Computed properties of W2CoAg (Pmm2)

W2CoAg was built from Mo2CoAg (Pmm2; itself made from MoPt by substitution) by replacing Mo by W.

PBEsol: plane-wave DFT (GPAW), gave the structure
SevenNet-l3i5: machine-learned potential, relaxed for itself

Computing times, on virtual CPUs of a shared Intel Xeon server
Method | k-points | One run
PBEsol (GPAW) | 13×8×7 | 2.9 min on 2 CPUs
r2SCAN (Quantum ESPRESSO) | 13×8×7 | not given
r2SCAN-L (VASP) | 13×8×7 | not given
RPA@r2SCAN (VASP) | n/a | not given
SevenNet-l3i5 | n/a | under 1 s on 1 CPU
One run is the wall time to compute the 4-atom cell from scratch, at fixed geometry with those k-points, plus any analysis of its bands, orbitals and charges, which differs between methods. The RPA's time for a cell covers about twenty starts of its program, on the primitive cell and several k-meshes, which count as one run.

A machine-learned potential finds that this structure, once disturbed, distorts and gains at least 32 meV per atom. The properties listed below are for a state with no moment on Co. The Fermi velocity is from interpolated bands, which at times puts it 10 to 20% too low. The density of states is a broadened average over interpolated bands, and can be 20% or more from the value at the Fermi level itself.

Formation energy (eV/atom): PBEsol gives 0.454, SevenNet-l3i5 gives 0.545
Volume per atom (Å³): PBEsol gives 14.32, SevenNet-l3i5 gives 15.15
Density of states at E_F (states/eV per atom): PBEsol gives 0.82
Mean Fermi velocity (10⁵ m/s): PBEsol gives 3.2

It has no band gap in PBEsol, and the states at the Fermi level are mainly W d and Co d.

At 0 K, SevenNet-l3i5 finds a vibration that is very soft or unstable. In PBEsol it is unstable against its elements. The RPA's numerical error is about 5 meV per atom in a crystal with a clear gap and 15 in one without, or at times three times that, so it doesn't resolve smaller differences. Its formation energies count from magnetic elements whose own energies can be 0.1 to 0.2 eV per atom off. In RPA@r2SCAN (VASP), at the PBEsol geometry and so with some strain energy, this crystal's formation energy from the elements is 0.546 eV/atom.

{"space_group": "Pmm2 (No. 25)", "abc_angstrom": [2.689, 4.393, 4.85], "angles": [90, 90, 90], "sites": [["Co", "1d", 0.5, 0.5, 0.6649], ["W", "1a", 0, 0, 0.8336], ["W", "1b", 0, 0.5, 0.1516], ["Ag", "1c", 0.5, 0, 0.3499]]}